Relaxed structures: CdCr2VO6

A uniaxial stress strained CdCr2VO6 along [11-20]. Positive strain is tensile. Indices refer to the conventional cell of the ordered crystal (R3). The atoms and the rest of the lattice relaxed, so that the only stress is the imposed one.

CdCr2VO6 (R3), +1% uniaxial strain along [11-20], spin-polarized, relaxed in r2SCAN (doubtful: the cells may differ in a second way, such as a distortion that only some of them made, so their differences needn't come from the stated change):
10
Lattice="2.5906 -1.4723 4.5778 -0.0116 2.944 4.5842 -2.5863 -1.4562 4.5805" pbc="T T T"
Cr -0.002 0.012 3.763
Cd -2.558 -1.43 4.581
O -0.497 -1.328 5.188
O 1.439 0.238 5.154
O -0.935 1.131 5.177
V -0.002 0.052 6.548
O -1.785 0.009 7.291
O 0.873 1.472 7.314
O 0.847 -1.552 7.365
Cr 0.003 0.006 10.737

CdCr2VO6 (R3), +2% uniaxial strain along [11-20], spin-polarized, relaxed in r2SCAN (doubtful: the cells may differ in a second way, such as a distortion that only some of them made, so their differences needn't come from the stated change):
10
Lattice="2.6141 -1.47 4.5609 -0.0156 2.9327 4.5675 -2.6141 -1.4515 4.5669" pbc="T T T"
Cr -0.006 0.009 3.748
Cd -2.576 -1.416 4.576
O 1.44 0.233 5.135
O -0.506 -1.327 5.169
O -0.949 1.131 5.16
V -0.01 0.053 6.528
O 0.851 -1.554 7.341
O -1.805 0.004 7.262
O 0.88 1.464 7.286
Cr 0.001 -0.001 10.698

CdCr2VO6 (R3), +2% uniaxial strain along [11-20], spin-polarized, relaxed in PBEsol:
10
Lattice="2.5983 -1.4631 4.5215 -0.0017 2.9175 4.5196 -2.5999 -1.462 4.5227" pbc="T T T"
Cr 0 -0.005 3.688
Cd -2.577 -1.446 4.552
O -0.509 -1.352 5.102
O 1.43 0.24 5.102
O -0.947 1.106 5.111
V -0.002 0.006 6.462
O 0.872 -1.524 7.238
O -1.788 0.004 7.213
O 0.908 1.49 7.218
Cr 0 -0.013 10.612

CdCr2VO6 (R3), +3% uniaxial strain along [11-20], spin-polarized, relaxed in r2SCAN (doubtful: the cells may differ in a second way, such as a distortion that only some of them made, so their differences needn't come from the stated change):
10
Lattice="2.6385 -1.4684 4.5467 -0.0182 2.9208 4.5521 -2.641 -1.4481 4.5547" pbc="T T T"
Cr -0.007 0.005 3.735
Cd -2.595 -1.405 4.573
O 1.441 0.227 5.118
O -0.96 1.129 5.145
O -0.516 -1.327 5.152
V -0.016 0.053 6.511
O -1.823 -0.001 7.237
O 0.857 -1.554 7.32
O 0.889 1.454 7.261
Cr -0.001 -0.01 10.662

CdCr2VO6 (R3), +3% uniaxial strain along [11-20], spin-polarized, relaxed in PBEsol:
10
Lattice="2.6235 -1.4594 4.5064 -0.0033 2.9051 4.5039 -2.6257 -1.4567 4.5085" pbc="T T T"
Cr 0 -0.007 3.673
Cd -2.591 -1.433 4.546
O -0.515 -1.349 5.083
O 1.434 0.234 5.082
O -0.957 1.107 5.097
V -0.003 0.01 6.442
O 0.876 -1.525 7.221
O -1.807 -0.002 7.183
O 0.915 1.481 7.191
Cr 0 -0.02 10.575

CdCr2VO6 (R3), +3% uniaxial strain along [11-20], other dimensions held, spin-polarized, relaxed in r2SCAN (doubtful: the cells may differ in a second way, such as a distortion that only some of them made, so their differences needn't come from the stated change):
10
Lattice="2.6397 -1.4797 4.5775 0 2.9593 4.5775 -2.6397 -1.4797 4.5775" pbc="T T T"
Cr -0.003 0.007 3.758
Cd -2.594 -1.447 4.592
O -0.508 -1.337 5.187
O 1.459 0.23 5.151
O -0.94 1.139 5.175
V -0.001 0.051 6.546
O -1.815 -0.005 7.279
O 0.893 1.468 7.297
O 0.857 -1.575 7.362
Cr 0.013 -0.009 10.722

CdCr2VO6 (R3), +3% uniaxial strain along [11-20], other dimensions held, spin-polarized, relaxed in PBEsol:
10
Lattice="2.6246 -1.4712 4.5533 0 2.9424 4.5533 -2.6246 -1.4712 4.5533" pbc="T T T"
Cr 0.002 -0.003 3.714
Cd -2.598 -1.454 4.579
O -0.515 -1.353 5.145
O 1.443 0.238 5.144
O -0.947 1.12 5.155
V 0.001 0.012 6.503
O 0.875 -1.53 7.288
O -1.8 0.008 7.26
O 0.911 1.499 7.265
Cr 0.003 -0.008 10.685
